Relaxed structures: TiCo2NiSi5

In TiCo2NiSi5, one Ti atom in 4 was replaced by Mn or Nb. All runs used one cell of 36 atoms, in which the atoms and the lattice relaxed.

TiCo2NiSi5 (P3m1), relaxed in PBEsol:
{"group": "P3m1", "cell": {"a": 3.804, "c": 9.417}, "sites": [["Co", "1a", 0, 0, 0.3249], ["Co", "1b", "1/3", "2/3", 0.9979], ["Ni", "1c", "2/3", "1/3", 0.6756], ["Si", "1a", 0, 0, 0.0827], ["Si", "1a", 0, 0, 0.5839], ["Si", "1b", "1/3", "2/3", 0.2444], ["Si", "1b", "1/3", "2/3", 0.7556], ["Si", "1c", "2/3", "1/3", 0.9234], ["Ti", "1c", "2/3", "1/3", 0.4115]]}

Mn substituting for Ti in TiCo2NiSi5 (P3m1), 1 in 4, spin-polarized, relaxed in PBEsol:
{"group": "P3m1", "cell": {"a": 7.555, "c": 9.444}, "sites": [["Co", "1b", "1/3", "2/3", 0.6741], ["Co", "1c", "2/3", "1/3", 0.9985], ["Co", "3d", 0.1653, 0.3306, 0.0011], ["Co", "3d", 0.3251, 0.1626, 0.6707], ["Mn", "1a", 0, 0, 0.5919], ["Ni", "1a", 0, 0, 0.3316], ["Ni", "3d", 0.5, 0, 0.3265], ["Si", "1a", 0, 0, 0.0827], ["Si", "1b", "1/3", "2/3", 0.4165], ["Si", "1b", "1/3", "2/3", 0.9172], ["Si", "1c", "2/3", "1/3", 0.2412], ["Si", "1c", "2/3", "1/3", 0.7541], ["Si", "3d", 0.166, 0.3321, 0.7559], ["Si", "3d", 0.1667, 0.3335, 0.2425], ["Si", "3d", 0.3284, 0.1642, 0.4182], ["Si", "3d", 0.335, 0.1675, 0.9153], ["Si", "3d", 0.5003, 0.0005, 0.0787], ["Ti", "3d", 0.5005, 0.001, 0.5885]]}

Nb substituting for Ti in TiCo2NiSi5 (P3m1), 1 in 4, relaxed in PBEsol:
{"group": "P3m1", "cell": {"a": 7.602, "c": 9.489}, "sites": [["Co", "1b", "1/3", "2/3", 0.6745], ["Co", "1c", "2/3", "1/3", 0.0035], ["Co", "3d", 0.1668, 0.3335, 0.0009], ["Co", "3d", 0.3345, 0.1672, 0.6768], ["Nb", "1a", 0, 0, 0.5876], ["Ni", "1a", 0, 0, 0.3237], ["Ni", "3d", 0.0003, 0.5002, 0.325], ["Si", "1a", 0, 0, 0.0773], ["Si", "1b", "1/3", "2/3", 0.4168], ["Si", "1b", "1/3", "2/3", 0.9163], ["Si", "1c", "2/3", "1/3", 0.2429], ["Si", "1c", "2/3", "1/3", 0.757], ["Si", "3d", 0.0008, 0.5004, 0.0778], ["Si", "3d", 0.1672, 0.3344, 0.2413], ["Si", "3d", 0.1677, 0.3355, 0.7572], ["Si", "3d", 0.3346, 0.1673, 0.9176], ["Si", "3d", 0.3357, 0.1679, 0.4144], ["Ti", "3d", 0.5004, 0.0009, 0.5893]]}
